Relaxed structures: GaMoO4F

Films of GaMoO4F with (100) faces were cut to different thicknesses. Each has the bulk's composition, and bare surfaces. Indices refer to the conventional cell of the ordered crystal (P4/nmm). The in-plane lattice was held at the bulk's, and all atoms relaxed.

The (100) surface of GaMoO4F (P4/nmm), 6.8 Å film, relaxed in PBEsol (Quantum ESPRESSO):
14
Lattice="6.7813 0 0 0 3.9875 0 0 0 19.3062" pbc="T T F"
O 0 3.049 6.401
Mo 0 0.092 7.734
O 1.599 0.963 7.726
O 5.183 0.963 7.726
F 3.391 2.946 8.15
Ga 3.391 0.988 8.259
O 0 3.02 9.176
O 3.391 0.967 10.131
Ga 0 3 11.047
F 0 1.042 11.156
O 1.792 3.025 11.581
O 4.989 3.025 11.581
Mo 3.391 3.896 11.572
O 3.391 0.938 12.905

The (100) surface of GaMoO4F (P4/nmm), 10.2 Å film, relaxed in PBEsol (Quantum ESPRESSO):
21
Lattice="6.7813 0 0 0 3.9875 0 0 0 22.6954" pbc="T T F"
O 0 2.916 6.581
O 1.575 0.944 7.701
O 5.206 0.944 7.701
Mo 0 0.043 7.845
F 3.391 2.939 7.87
Ga 3.391 0.991 8.036
O 0 3.127 9.385
O 3.391 1.007 9.916
F 0 1.079 11.348
Ga 0 3.047 11.348
O 1.931 2.994 11.348
O 4.85 2.994 11.348
Mo 3.391 3.971 11.348
O 3.391 1.007 12.78
O 0 3.127 13.311
Ga 3.391 0.991 14.659
F 3.391 2.939 14.825
Mo 0 0.043 14.851
O 1.575 0.944 14.995
O 5.206 0.944 14.995
O 0 2.916 16.114

The (100) surface of GaMoO4F (P4/nmm), 13.6 Å film, relaxed in PBEsol (Quantum ESPRESSO):
28
Lattice="6.7813 0 0 0 3.9875 0 0 0 26.0845" pbc="T T F"
O 0 2.972 6.508
O 1.579 0.962 7.709
O 5.202 0.962 7.709
Mo 0 0.061 7.803
F 3.391 2.96 7.952
Ga 3.391 1.01 8.107
O 0 3.079 9.304
O 3.391 1.032 9.983
Ga 0 3.003 11.226
F 0 1.044 11.265
O 1.93 2.993 11.339
O 4.851 2.993 11.339
Mo 3.391 3.975 11.409
O 3.391 0.936 12.887
O 0 3.052 13.197
Mo 0 0.013 14.676
O 1.461 0.995 14.745
O 5.321 0.995 14.745
F 3.391 2.944 14.819
Ga 3.391 0.985 14.858
O 0 2.956 16.101
O 3.391 0.909 16.78
Ga 0 2.977 17.977
F 0 1.028 18.133
Mo 3.391 3.926 18.281
O 1.812 3.026 18.376
O 4.97 3.026 18.376
O 3.391 1.016 19.577

The (100) surface of GaMoO4F (P4/nmm), 16.9 Å film, relaxed in PBEsol (Quantum ESPRESSO):
35
Lattice="6.7813 0 0 0 3.9875 0 0 0 29.4737" pbc="T T F"
O 0 2.924 6.539
O 1.576 0.934 7.7
O 5.206 0.934 7.7
Mo 0 0.031 7.819
F 3.391 2.932 7.896
Ga 3.391 0.983 8.062
O 0 3.081 9.34
O 3.391 1.01 9.94
F 0 1.042 11.306
Ga 0 3.004 11.281
O 1.93 2.994 11.343
O 4.851 2.994 11.343
Mo 3.391 3.975 11.376
O 3.391 0.994 12.817
O 0 3.04 13.255
Mo 0 0.014 14.737
O 1.457 1.012 14.737
Ga 3.391 1.044 14.737
O 5.324 1.012 14.737
F 3.391 2.995 14.737
O 0 3.04 16.219
O 3.391 0.994 16.657
O 1.93 2.994 18.131
O 4.851 2.994 18.131
Mo 3.391 3.975 18.098
F 0 1.042 18.168
Ga 0 3.004 18.193
O 3.391 1.01 19.534
O 0 3.081 20.133
Ga 3.391 0.983 21.411
F 3.391 2.932 21.578
Mo 0 0.031 21.654
O 1.576 0.934 21.774
O 5.206 0.934 21.774
O 0 2.924 22.935
